Relaxed structures: CaMgIn2

In CaMgIn2, every Ca atom was replaced by Sr or Ba. Each began in the structure of CaMgIn2, and the atoms and the lattice relaxed within its symmetry.

CaMgIn2 (Fm-3m), relaxed in optPBE-vdW (VASP):
{"group": "Fm-3m", "cell": {"a": 7.458}, "sites": [["Ca", "4a", 0, 0, 0], ["In", "8c", 0.25, 0.25, 0.25], ["Mg", "4b", 0, 0, 0.5]]}

CaMgIn2 (Fm-3m), relaxed in TPSS (VASP):
{"group": "Fm-3m", "cell": {"a": 7.393}, "sites": [["Ca", "4a", 0, 0, 0], ["In", "8c", 0.25, 0.25, 0.25], ["Mg", "4b", 0, 0, 0.5]]}

CaMgIn2 (Fm-3m), relaxed in B1WC (VASP):
{"group": "Fm-3m", "cell": {"a": 7.312}, "sites": [["Ca", "4a", 0, 0, 0], ["In", "8c", 0.25, 0.25, 0.25], ["Mg", "4b", 0, 0, 0.5]]}

CaMgIn2 (Fm-3m), relaxed in vdW-DF-cx (SIESTA):
{"group": "Fm-3m", "cell": {"a": 7.406}, "sites": [["Ca", "4a", 0, 0, 0], ["In", "8c", 0.25, 0.25, 0.25], ["Mg", "4b", 0, 0, 0.5]]}

SrMgIn2 (Fm-3m), relaxed in optPBE-vdW (VASP):
{"group": "Fm-3m", "cell": {"a": 7.69}, "sites": [["In", "8c", 0.25, 0.25, 0.25], ["Mg", "4b", 0, 0, 0.5], ["Sr", "4a", 0, 0, 0]]}

SrMgIn2 (Fm-3m), relaxed in B1WC (VASP):
{"group": "Fm-3m", "cell": {"a": 7.506}, "sites": [["In", "8c", 0.25, 0.25, 0.25], ["Mg", "4b", 0, 0, 0.5], ["Sr", "4a", 0, 0, 0]]}

SrMgIn2 (Fm-3m), relaxed in vdW-DF-cx (SIESTA):
{"group": "Fm-3m", "cell": {"a": 7.623}, "sites": [["In", "8c", 0.25, 0.25, 0.25], ["Mg", "4b", 0, 0, 0.5], ["Sr", "4a", 0, 0, 0]]}

BaMgIn2 (Fm-3m), relaxed in optPBE-vdW (VASP):
{"group": "Fm-3m", "cell": {"a": 7.927}, "sites": [["Ba", "4a", 0, 0, 0], ["In", "8c", 0.25, 0.25, 0.25], ["Mg", "4b", 0, 0, 0.5]]}

BaMgIn2 (Fm-3m), relaxed in TPSS (VASP):
{"group": "Fm-3m", "cell": {"a": 7.778}, "sites": [["Ba", "4a", 0, 0, 0], ["In", "8c", 0.25, 0.25, 0.25], ["Mg", "4b", 0, 0, 0.5]]}

BaMgIn2 (Fm-3m), relaxed in B1WC (VASP):
{"group": "Fm-3m", "cell": {"a": 7.711}, "sites": [["Ba", "4a", 0, 0, 0], ["In", "8c", 0.25, 0.25, 0.25], ["Mg", "4b", 0, 0, 0.5]]}

BaMgIn2 (Fm-3m), relaxed in vdW-DF-cx (SIESTA):
{"group": "Fm-3m", "cell": {"a": 7.814}, "sites": [["Ba", "4a", 0, 0, 0], ["In", "8c", 0.25, 0.25, 0.25], ["Mg", "4b", 0, 0, 0.5]]}

BaMgIn2 (Fm-3m), held on the lattice of CaMgIn2, relaxed in optPBE-vdW (VASP):
{"group": "Fm-3m", "cell": {"a": 7.458}, "sites": [["Ba", "4a", 0, 0, 0], ["In", "8c", 0.25, 0.25, 0.25], ["Mg", "4b", 0, 0, 0.5]]}

BaMgIn2 (Fm-3m), held on the lattice of CaMgIn2, relaxed in TPSS (VASP):
{"group": "Fm-3m", "cell": {"a": 7.393}, "sites": [["Ba", "4a", 0, 0, 0], ["In", "8c", 0.25, 0.25, 0.25], ["Mg", "4b", 0, 0, 0.5]]}

BaMgIn2 (Fm-3m), held on the lattice of CaMgIn2, relaxed in B1WC (VASP):
{"group": "Fm-3m", "cell": {"a": 7.313}, "sites": [["Ba", "4a", 0, 0, 0], ["In", "8c", 0.25, 0.25, 0.25], ["Mg", "4b", 0, 0, 0.5]]}

BaMgIn2 (Fm-3m), held on the lattice of CaMgIn2, relaxed in vdW-DF-cx (SIESTA):
{"group": "Fm-3m", "cell": {"a": 7.406}, "sites": [["Ba", "4a", 0, 0, 0], ["In", "8c", 0.25, 0.25, 0.25], ["Mg", "4b", 0, 0, 0.5]]}
